Monoclinic MnFeTiO5 from first principles

The starting structure is that of Fe2TiO5 (Cmcm), with half of the Fe replaced by Mn in one ordered arrangement.

Method
We optimised the atoms and lattice with plane-wave PBEsol, keeping the symmetry. We then ran the hybrid HSE06 on the result. For comparison we relaxed it with the machine-learned potential PET-OMat-S.

Computing times, on virtual CPUs of a shared Intel Xeon (Granite Rapids) server
Method | k-points | One run
PBEsol | 3×10×10 | 95 s on 16 CPUs
r2SCAN | 3×10×10 | 3.8 min on 6 CPUs
HSE06 | 2×5×5 | 9.7 min on 4 CPUs
PET-OMat-S | n/a | under 1 s on 1 CPU
One run is the wall time to compute the 16-atom cell from scratch, at fixed geometry with those k-points, plus any analysis of its bands, orbitals and charges, which differs between methods.

To within 0.02 Å, the relaxed crystal has the higher symmetry Amm2. In a test of crystals so near a higher symmetry, about one in twenty had stopped over 1 meV per atom short of its minimum. The formation energy's elemental references include antiferromagnetic fcc Mn. Bulk MnFeTiO5 was computed with one antiparallel order, which can lower its symmetry. At its relaxed geometry under PBEsol, the parallel order ends about 90 meV per magnetic atom higher, and no other order was tried.

Structure
The crystal is monoclinic, Cm (No. 8), with a = 9.664 Å, b = 3.707 Å, c = 9.902 Å, β = 90.0°. Its sites are O 2a (0.299, 0, 0.315), 2a (0.685, 0, 0.170), 2a (0.685, 0, 0.830), 2a (0.299, 0, 0.685), 2a (0.046, 0, 0.370), 2a (0.959, 0, 0.130), 2a (0.752, 0, 0.500), 2a (0.256, 0, 0.000), 2a (0.959, 0, 0.870), 2a (0.046, 0, 0.630); Ti 2a (0.180, 0, 1/2), 2a (0.824, 0, 0); Mn 2a (0.145, 0, 0.190), 2a (0.145, 0, 0.810); Fe 2a (0.861, 0, 0.311), 2a (0.861, 0, 0.689).

Stability
At 0 K, PET-OMat-S finds no imaginary vibration in a supercell of 64 atoms.

Properties
Property | Method and value
Band gap (eV) | PBEsol gives 0.02, HSE06 gives 2.13
Formation energy (eV/atom) | PBEsol gives −2.037
Volume per atom (Å³) | PBEsol gives 11.08, PET-OMat-S gives 11.89
Bulk modulus (GPa) | PET-OMat-S gives 149